Relaxed structures: BaSnS2

Films of BaSnS2 with (010) faces were cut to different thicknesses. Each has the bulk's composition, and bare surfaces. The in-plane lattice was held at the bulk's, and all atoms relaxed.

BaSnS2 (P21/c), relaxed in PBE (VASP):
{"group": "P2_1/c", "cell": {"a": 6.18, "b": 12.477, "c": 6.317, "beta": 95.05}, "sites": [["Ba", "4e", 0.0428, 0.6236, 0.2589], ["S", "4e", 0.1023, 0.6235, 0.7624], ["S", "4e", 0.4512, 0.1613, 0.1276], ["Sn", "4e", 0.4783, 0.1328, 0.7159]]}

The (010) surface of BaSnS2 (P21/c), 6.2 Å film, relaxed in r2SCAN (VASP):
8
Lattice="6.3013 -0.09 0 -0.6088 6.1118 0 0 0 16.1592" pbc="T T F"
Ba 1.576 0.2 6.54
S 4.716 0.59 6.595
Sn 4.651 3.112 6.714
S 2.025 3.314 6.897
S 5.175 3.269 9.262
Sn 1.501 3.157 9.445
Ba 4.727 0.155 9.619
S 1.565 0.635 9.564

The (010) surface of BaSnS2 (P21/c), 6.2 Å film, relaxed in PBE (VASP):
8
Lattice="6.3182 -0.0065 0 -0.5287 6.157 0 0 0 16.1592" pbc="T T F"
Ba 1.652 0.268 6.54
S 4.787 0.628 6.603
Sn 4.672 3.194 6.73
S 1.99 3.363 6.845
S 5.149 3.36 9.315
Sn 1.513 3.197 9.429
Ba 4.811 0.264 9.619
S 1.628 0.631 9.556

The (010) surface of BaSnS2 (P21/c), 12.5 Å film, relaxed in r2SCAN (VASP):
16
Lattice="6.3013 -0.09 0 -0.6088 6.1118 0 0 0 22.3961" pbc="T T F"
Ba 1.632 0.313 6.586
S 4.773 0.738 6.605
Sn 4.72 3.248 6.75
S 2.103 3.44 7.035
S 5.267 3.423 9.293
S 1.614 0.732 9.631
Sn 1.552 3.274 9.571
Ba 4.766 0.317 9.724
Ba 0.926 5.704 12.672
Sn 4.14 2.747 12.825
S 4.079 5.29 12.765
S 0.426 2.598 13.103
S 3.59 2.582 15.361
Sn 0.972 2.774 15.647
S 0.919 5.283 15.791
Ba 4.061 5.709 15.81

The (010) surface of BaSnS2 (P21/c), 12.5 Å film, relaxed in PBE (VASP):
16
Lattice="6.3182 -0.0065 0 -0.5287 6.157 0 0 0 22.3961" pbc="T T F"
Ba 1.646 0.245 6.549
S 4.78 0.629 6.548
Sn 4.685 3.183 6.687
S 2.016 3.35 6.921
S 5.196 3.371 9.267
Sn 1.51 3.203 9.505
S 1.617 0.607 9.603
Ba 4.785 0.269 9.659
Ba 1.004 5.881 12.737
S 4.172 5.544 12.793
Sn 4.279 2.948 12.891
S 0.593 2.779 13.129
S 3.774 2.801 15.475
Sn 1.104 2.968 15.709
S 1.009 5.521 15.849
Ba 4.144 5.905 15.847

The (010) surface of BaSnS2 (P21/c), 18.7 Å film, relaxed in r2SCAN (VASP):
24
Lattice="6.3013 -0.09 0 -0.6088 6.1118 0 0 0 28.6331" pbc="T T F"
Ba 1.601 0.263 6.627
S 4.742 0.683 6.634
Sn 4.694 3.192 6.778
S 2.077 3.39 7.075
S 5.24 3.368 9.318
Sn 1.522 3.227 9.607
S 1.582 0.685 9.676
Ba 4.736 0.26 9.758
Ba 0.925 5.694 12.718
S 4.077 5.247 12.784
Sn 4.133 2.715 12.868
S 0.409 2.579 13.234
S 3.56 2.534 15.399
Sn 0.982 2.76 15.765
S 0.926 5.292 15.85
Ba 4.076 5.649 15.915
Ba 1.586 0.305 18.875
S 4.733 0.64 18.957
Sn 4.672 3.182 19.026
S 2.089 3.413 19.315
S 5.228 3.345 21.559
Sn 1.543 3.237 21.855
Ba 4.751 0.218 22.006
S 1.592 0.728 21.999

The (010) surface of BaSnS2 (P21/c), 18.7 Å film, relaxed in PBE (VASP):
24
Lattice="6.3182 -0.0065 0 -0.5287 6.157 0 0 0 28.6331" pbc="T T F"
Ba 1.64 0.24 6.541
S 4.775 0.625 6.525
Sn 4.682 3.177 6.661
S 2.014 3.345 6.908
S 5.195 3.371 9.239
Sn 1.505 3.205 9.489
Ba 4.782 0.267 9.644
S 1.612 0.608 9.601
Ba 1.016 5.911 12.734
S 4.184 5.545 12.751
Sn 4.276 2.96 12.862
S 0.579 2.8 13.193
S 3.738 2.796 15.44
Sn 1.117 2.964 15.771
S 1.025 5.548 15.882
Ba 4.175 5.908 15.899
Ba 1.623 0.271 18.989
S 4.771 0.605 19.032
Sn 4.664 3.202 19.144
S 2.036 3.374 19.394
S 5.173 3.342 21.725
Sn 1.523 3.181 21.972
Ba 4.799 0.237 22.092
S 1.615 0.628 22.108
